YNiSi (P-6m2)

This crystal was modelled from YAuSi (P-6m2) by replacing Au by Ni.

How was it computed?
Our DFT code relaxed the cell in PBEsol, with our DFT code's soft PAW datasets, plane waves to 420 eV, Gaussian smearing of 0.1 eV. A copy was also relaxed with the machine-learned potential SevenNet-l3i5.

Computing times, on virtual CPUs of a shared AMD EPYC server
Method | k-points | One run
PBEsol (our DFT code) | 10×10×10 | 16 s on 1 CPU
r2SCAN (our DFT code) | 10×10×10 | 12 s on 1 CPU
OFR2 (VASP) | 10×10×10 | not given
HSE06 (our DFT code) | 8×8×8 | 39 s on 2 CPUs
RPA@r2SCAN (VASP) | n/a | not given
SevenNet-l3i5 | n/a | under 1 s on 1 CPU
PBEsol+DMFT (w2dynamics) | 18×18×18 | not given
One run is the wall time to compute the 3-atom cell from scratch, at fixed geometry with those k-points, plus any analysis of its bands, orbitals and charges, which differs between methods. The RPA's time for a cell covers about twenty starts of its program, on the primitive cell and several k-meshes, which count as one run. DMFT's k-points and times are for primitive cells, which can have fewer atoms, and one run covers its bands and all the iterations of its loop.

The properties listed below are for a state with no moment on Ni. The plasma energy is the unscreened one, from the bands' slopes on the Fermi surface, which was sampled on a fine grid of its own, and not on the k-mesh. It is not the plasmon's energy, which is shifted by transitions between bands. Among metals that have been measured, Drude fits to optical data mostly come within 10% of such values for simple and noble metals. They are up to about 40% lower for transition metals and their compounds, and lower still for strongly correlated ones. The mean over directions is a root mean square. The product ρλ of resistivity and mean free path follows from the Fermi surface alone, which was sampled on a fine grid of its own, and not on the k-mesh. It assumes one mean free path λ for all electrons, and gives neither ρ nor λ by itself. The smaller it is, the less resistivity a thin film's or wire's surfaces add. As a guide to real films it is rough: among metals that have been measured, fits to resistivity against thickness match it for some, and are larger for most, at times tenfold. The mean over directions is a harmonic one, and can be far from the value in any one direction: here the values in the basal plane and along c differ by a factor of up to 1.8.

Where are the atoms?
The crystal is hexagonal, P-6m2 (No. 187), with a = 4.038 Å, c = 3.671 Å. Its sites are Si 1f (2/3, 1/3, 1/2); Y 1a (0, 0, 0); Ni 1d (1/3, 2/3, 1/2).

What is known of its stability?
At 0 K, PBEsol finds an imaginary vibration in a supercell of 192 atoms, which may only come from too few k-points, though r2SCAN in our DFT code finds no imaginary vibration at the zone centre. The RPA's numerical error is about 5 meV per atom in a crystal with a clear gap and 15 in one without, or at times three times that, so it doesn't resolve smaller differences. Its formation energies count from magnetic elements whose own energies can be 0.1 to 0.2 eV per atom off. In RPA@r2SCAN (VASP), at the PBEsol geometry and so with some strain energy, this crystal's formation energy from the elements is −0.786 eV/atom.

What does the calculation predict?
Formation energy (eV/atom): PBEsol gives −0.829, SevenNet-l3i5 gives −0.823
Volume per atom (Å³): PBEsol gives 17.28, SevenNet-l3i5 gives 18.17
Drude plasma energy (mean over directions), in eV: PBEsol gives 4.85
Resistivity times mean free path, ρλ (mean over directions), in 10⁻¹⁶ Ω m²: PBEsol gives 9.8

It has no band gap in PBEsol, and the states at the Fermi level are mainly Y d, Si p and Ni d. It has none in HSE06 either. Dynamical mean-field theory (PBEsol+DMFT in w2dynamics; U = 8.5 eV and J = 0.93 eV on Ni d) describes the paramagnet at 600 K. Such results depend on U and J. The paramagnet is a Fermi liquid. It has a mass enhancement of 1.1 and no large unscreened d moment.

What has been measured?
A sample of this composition has been made, with a cell that fits Pnma (Höting et al., 2014).